Crystal record: CuCd2InS4 (I-42m)

The starting structure is a calculated one, made by putting other elements into a structure from the Materials Project or the Crystallography Open Database and relaxing it with the learned potential PET-OMat.

We optimised the atoms and lattice with plane-wave PBEsol in GPAW, keeping the symmetry. For comparison we relaxed it with the hybrid HSE06 (VASP), the machine-learned potential PET-OMat-S and r2SCAN (GPAW).

Computing times, on virtual CPUs of a shared Intel Xeon server
Method | k-points | One run
PBEsol (GPAW) | 7×7×7 | 3.6 min on 2 CPUs
r2SCAN (GPAW) | 7×7×7 | 4.7 min on 8 CPUs
HSE06 (VASP) | 3×3×3 | not given
PET-OMat-S | n/a | under 1 s on 1 CPU
One run is the wall time to compute the 8-atom cell from scratch, at fixed geometry with those k-points, plus any analysis of its bands, orbitals and charges, which differs between methods. Semilocal runs correct the energies, forces and stresses of HSE06 (VASP) for a coarse k-mesh, and a single run's time leaves them out.

The formation energy's elemental references include the S8 molecule. The HSE06 k-mesh is coarse, which can put its gap about 0.05 eV off.

data_CuCd2InS4
_symmetry_space_group_name_H-M 'I-42m'
_symmetry_Int_Tables_number 121
_cell_length_a 5.633
_cell_length_b 5.633
_cell_length_c 11.414
_cell_angle_alpha 90
_cell_angle_beta 90
_cell_angle_gamma 90
loop_
_atom_site_label
_atom_site_fract_x
_atom_site_fract_y
_atom_site_fract_z
S1 0.2643 0.2643 0.3843
Cu1 0 0 0
Cd1 0 0.5 0.25
In1 0 0 0.5

Cd has 4 S at 2.52 Å; In has 4 S at 2.49 Å; Cu has 4 S at 2.30 Å.

Property | PBEsol | HSE06 | PET-OMat-S | r2SCAN
Band gap (eV) | 0.26 | 1.52 | n/a | 0.60
Formation energy (eV/atom) | −0.575 | −0.677 | −0.562 | n/a
Volume per atom (Å³) | 22.64 | 23.61 | 23.84 | 23.22
Bulk modulus (GPa) | 69 | n/a | 58 | 67
Harmonic-mean electron mass (m_e) | n/a | 0.157 | n/a | n/a
Harmonic-mean hole mass (m_e) | n/a | 0.52 | n/a | n/a

The PBEsol gap is so narrow that the bands may be crossed or inverted.

At 0 K, PBEsol finds no imaginary vibration at the zone centre.